Relaxed structures: InGaN2

In InGaN2, every Ga atom was replaced by Al or Sc. Each began in the structure of InGaN2, and the atoms and the lattice relaxed within its symmetry.

InGaN2 (P3m1), relaxed in PBEsol (VASP):
{"group": "P3m1", "cell": {"a": 3.353, "c": 22.015}, "sites": [["Ga", "1a", 0, 0, 0.1306], ["Ga", "1a", 0, 0, 0.3607], ["Ga", "1c", "2/3", "1/3", 0.0155], ["Ga", "1c", "2/3", "1/3", 0.2457], ["In", "1a", 0, 0, 0.6202], ["In", "1a", 0, 0, 0.8901], ["In", "1c", "2/3", "1/3", 0.4853], ["In", "1c", "2/3", "1/3", 0.7551], ["N", "1a", 0, 0, 0.219], ["N", "1a", 0, 0, 0.4482], ["N", "1a", 0, 0, 0.7175], ["N", "1a", 0, 0, 0.9889], ["N", "1c", "2/3", "1/3", 0.1039], ["N", "1c", "2/3", "1/3", 0.3341], ["N", "1c", "2/3", "1/3", 0.5826], ["N", "1c", "2/3", "1/3", 0.8525]]}

InAlN2 (P3m1), relaxed in PBEsol (VASP):
{"group": "P3m1", "cell": {"a": 3.319, "c": 21.66}, "sites": [["Al", "1a", 0, 0, 0.132], ["Al", "1a", 0, 0, 0.3552], ["Al", "1c", "2/3", "1/3", 0.0204], ["Al", "1c", "2/3", "1/3", 0.2437], ["In", "1a", 0, 0, 0.6185], ["In", "1a", 0, 0, 0.8948], ["In", "1c", "2/3", "1/3", 0.4805], ["In", "1c", "2/3", "1/3", 0.7566], ["N", "1a", 0, 0, 0.219], ["N", "1a", 0, 0, 0.4419], ["N", "1a", 0, 0, 0.7177], ["N", "1a", 0, 0, 0.9962], ["N", "1c", "2/3", "1/3", 0.1075], ["N", "1c", "2/3", "1/3", 0.3307], ["N", "1c", "2/3", "1/3", 0.5796], ["N", "1c", "2/3", "1/3", 0.8558]]}

InScN2 (P3m1), relaxed in PBEsol (VASP):
{"group": "P3m1", "cell": {"a": 3.614, "c": 20.471}, "sites": [["In", "1a", 0, 0, 0.6172], ["In", "1a", 0, 0, 0.8861], ["In", "1c", "2/3", "1/3", 0.4823], ["In", "1c", "2/3", "1/3", 0.7519], ["N", "1a", 0, 0, 0.2217], ["N", "1a", 0, 0, 0.4579], ["N", "1a", 0, 0, 0.7266], ["N", "1a", 0, 0, 0.9947], ["N", "1c", "2/3", "1/3", 0.1073], ["N", "1c", "2/3", "1/3", 0.336], ["N", "1c", "2/3", "1/3", 0.5918], ["N", "1c", "2/3", "1/3", 0.8614], ["Sc", "1a", 0, 0, 0.1203], ["Sc", "1a", 0, 0, 0.3534], ["Sc", "1c", "2/3", "1/3", 0.0064], ["Sc", "1c", "2/3", "1/3", 0.2351]]}

InScN2 (P3m1), held on the lattice of InGaN2, relaxed in PBEsol (VASP):
{"group": "P3m1", "cell": {"a": 3.353, "c": 22.015}, "sites": [["In", "1a", 0, 0, 0.6235], ["In", "1a", 0, 0, 0.8838], ["In", "1c", "2/3", "1/3", 0.4935], ["In", "1c", "2/3", "1/3", 0.7535], ["N", "1a", 0, 0, 0.2182], ["N", "1a", 0, 0, 0.4589], ["N", "1a", 0, 0, 0.7193], ["N", "1a", 0, 0, 0.9799], ["N", "1c", "2/3", "1/3", 0.0988], ["N", "1c", "2/3", "1/3", 0.3377], ["N", "1c", "2/3", "1/3", 0.5893], ["N", "1c", "2/3", "1/3", 0.8493], ["Sc", "1a", 0, 0, 0.1261], ["Sc", "1a", 0, 0, 0.3661], ["Sc", "1c", "2/3", "1/3", 0.0065], ["Sc", "1c", "2/3", "1/3", 0.2455]]}
